Relaxed structures: ScNiSb

One point defect at a time was put into ScNiSb: Sb-on-Sc antisite; Sb vacancy. The perfect cell has 48 atoms. Its lattice was held, and the atoms relaxed.

ScNiSb (F-43m), relaxed in r2SCAN+rVV10:
{"group": "F-43m", "cell": {"a": 6.057}, "sites": [["Ni", "4c", 0.25, 0.25, 0.25], ["Sb", "4a", 0, 0, 0], ["Sc", "4b", 0, 0, 0.5]]}

A neutral Sb-on-Sc antisite in ScNiSb (F-43m), 48-atom cell, relaxed in r2SCAN:
{"group": "I-43m", "cell": {"a": 12.155}, "sites": [["Ni", "8c", 0.1246, 0.1246, 0.8754], ["Ni", "24g", 0.124, 0.3739, 0.6261], ["Sb", "2a", 0, 0, 0], ["Sb", "8c", 0.2492, 0.2492, 0.7508], ["Sb", "12d", 0, 0.25, 0.5], ["Sb", "12e", 0, 0, 0.2557], ["Sc", "6b", 0, 0, 0.5], ["Sc", "24g", 0.001, 0.25, 0.25]]}

A neutral Sb-on-Sc antisite in ScNiSb (F-43m), 48-atom cell, relaxed in PBEsol:
{"group": "I-43m", "cell": {"a": 12.063}, "sites": [["Ni", "8c", 0.1248, 0.1248, 0.8752], ["Ni", "24g", 0.124, 0.3739, 0.6261], ["Sb", "2a", 0, 0, 0], ["Sb", "8c", 0.2492, 0.2492, 0.7508], ["Sb", "12d", 0, 0.25, 0.5], ["Sb", "12e", 0, 0, 0.2557], ["Sc", "6b", 0, 0, 0.5], ["Sc", "24g", 0.001, 0.25, 0.25]]}

A neutral Sb-on-Sc antisite in ScNiSb (F-43m), 48-atom cell, relaxed in r2SCAN+rVV10:
{"group": "I-43m", "cell": {"a": 12.113}, "sites": [["Ni", "8c", 0.1246, 0.1246, 0.8754], ["Ni", "24g", 0.124, 0.3739, 0.6261], ["Sb", "2a", 0, 0, 0], ["Sb", "8c", 0.2492, 0.2492, 0.7508], ["Sb", "12d", 0, 0.25, 0.5], ["Sb", "12e", 0, 0, 0.2556], ["Sc", "6b", 0, 0, 0.5], ["Sc", "24g", 0.001, 0.25, 0.25]]}

A neutral Sb vacancy in ScNiSb (F-43m), 48-atom cell, spin-polarized, relaxed in r2SCAN:
{"group": "I-43m", "cell": {"a": 12.155}, "sites": [["Ni", "8c", 0.1312, 0.1312, 0.1312], ["Ni", "24g", 0.1245, 0.1245, 0.6254], ["Sb", "6b", 0, 0, 0.5], ["Sb", "24g", 0.0006, 0.2499, 0.7501], ["Sc", "8c", 0.2494, 0.2494, 0.7506], ["Sc", "12d", 0, 0.25, 0.5], ["Sc", "12e", 0, 0, 0.2463]]}

A neutral Sb vacancy in ScNiSb (F-43m), 48-atom cell, spin-polarized, relaxed in PBEsol (doubtful):
{"group": "I-43m", "cell": {"a": 12.063}, "sites": [["Ni", "8c", 0.1304, 0.1304, 0.1304], ["Ni", "24g", 0.1247, 0.1247, 0.6253], ["Sb", "6b", 0, 0, 0.5], ["Sb", "24g", 0.001, 0.25, 0.75], ["Sc", "8c", 0.2499, 0.2499, 0.7501], ["Sc", "12d", 0, 0.25, 0.5], ["Sc", "12e", 0, 0, 0.2469]]}

A neutral Sb vacancy in ScNiSb (F-43m), 48-atom cell, spin-polarized, relaxed in r2SCAN+rVV10:
{"group": "I-43m", "cell": {"a": 12.113}, "sites": [["Ni", "8c", 0.1309, 0.1309, 0.1309], ["Ni", "24g", 0.1245, 0.1245, 0.6254], ["Sb", "6b", 0, 0, 0.5], ["Sb", "24g", 0.0007, 0.25, 0.75], ["Sc", "8c", 0.2495, 0.2495, 0.7505], ["Sc", "12d", 0, 0.25, 0.5], ["Sc", "12e", 0, 0, 0.246]]}
